Ba4Pt2ZnCuSb4 (Imm2)

Ba4Pt2ZnCuSb4 was built from Ba2PtCuSb2 (P-6m2) by replacing 50% of the Cu by Zn in an ordered pattern.

Structure relaxed by r2SCAN in a DFT program. Relaxed separately: PBEsol and the machine-learned potential MACE-MPA-0.

Computing times, on virtual CPUs of a shared AMD EPYC server
Method | k-points | One run
r2SCAN | 9×9×9 | 5.3 min on 6 CPUs
PBEsol | 9×9×9 | 5.5 min on 2 CPUs
r2SCAN+SOC | 9×9×9 | 4.1 min on 12 CPUs
MACE-MPA-0 | n/a | under 1 s on 1 CPU
One run is the wall time to compute the 12-atom cell from scratch, at fixed geometry with those k-points, plus any analysis of its bands, orbitals and charges, which differs between methods.

The density of states is a broadened average over interpolated bands, and can be 20% or more from the value at the Fermi level itself.

The crystal is orthorhombic (Imm2). Its primitive cell in fractional coordinates:
a, b, c = 4.619, 7.991, 10.817 Å; α, β, γ = 111.68°, 102.33°, 90°
Zn 0.25 0.9127 0.5
Cu 0.75 0.4215 0.5
Sb 0.75 0.0904 0.5
Sb 0.25 0.5778 0.5
Sb 0.4967 0.1631 0.9934
Sb 0.0033 0.6698 0.0066
Ba 0.8824 0.8762 0.7648
Ba 0.3837 0.3894 0.7673
Ba 0.6176 0.6114 0.2352
Ba 0.1163 0.122 0.2327
Pt 0.9998 0.3327 0.9996
Pt 0.5002 0.8331 0.0004

Property | r2SCAN | PBEsol | MACE-MPA-0
Formation energy (eV/atom) | −1.003 | −0.850 | −0.841
Volume per atom (Å³) | 30.09 | 28.90 | 30.40
Bulk modulus (GPa) | n/a | n/a | 44
Density of states within 0.4 eV of E_F (states/eV per atom) | 0.21 | 0.27 | n/a

It has no band gap in r2SCAN.

At 0 K, r2SCAN finds no imaginary vibration at the zone centre.